Computed properties of Sr3O2S (P-3m1)

This crystal was derived from Eu3O2S (P-3m1; itself made from EuO by substitution) by replacing Eu by Sr.

Method
We optimised the atoms and lattice with plane-wave PBEsol in VASP, keeping the symmetry. We then ran the hybrid HSEsol (VASP) and r2SCAN (VASP) on the result. For comparison we relaxed it with the machine-learned potential MACE-MPA-0.

Computing times, on virtual CPUs of a shared AMD EPYC server
Method | k-points | One run
PBEsol (VASP) | 11×11×4 | 65 s on 2 CPUs
r2SCAN (VASP) | 11×11×4 | 6.9 min on 1 CPU
HSEsol (VASP) | 6×6×2 | 6.3 min on 8 CPUs
MACE-MPA-0 | n/a | under 1 s on 1 CPU
One run is the wall time to compute the 6-atom cell from scratch, at fixed geometry with those k-points, plus any analysis of its bands, orbitals and charges, which differs between methods.

The formation energy's elemental references include the S8 molecule.

Structure
The crystal is trigonal (P-3m1). Its primitive cell in POSCAR format:
Sr3O2S
1.0
3.81 0 0
-1.905 3.2996 0
0 0 9.455
O S Sr
2 1 3
Direct
0.3333 0.6667 0.8484
0.6667 0.3333 0.1516
0 0 0.5
0 0 0
0.6667 0.3333 0.6968
0.3333 0.6667 0.3032

Stability
At 0 K, MACE-MPA-0 finds no imaginary vibration in a supercell of 24 atoms.

Properties
Property | Method and value
Band gap (eV) | PBEsol gives 2.11, HSEsol gives 3.19, r2SCAN gives 2.65
Formation energy (eV/atom) | PBEsol gives −2.527, MACE-MPA-0 gives −2.518
Volume per atom (Å³) | PBEsol gives 19.81, MACE-MPA-0 gives 20.71
Bulk modulus (GPa) | MACE-MPA-0 gives 65
Harmonic-mean electron mass (m_e) | PBEsol gives 0.457, r2SCAN gives 0.467
Harmonic-mean hole mass (m_e) | PBEsol gives 0.73, r2SCAN gives 0.80

In PBEsol the gap is indirect; the valence edge is mainly S p; the conduction edge is mainly Sr d.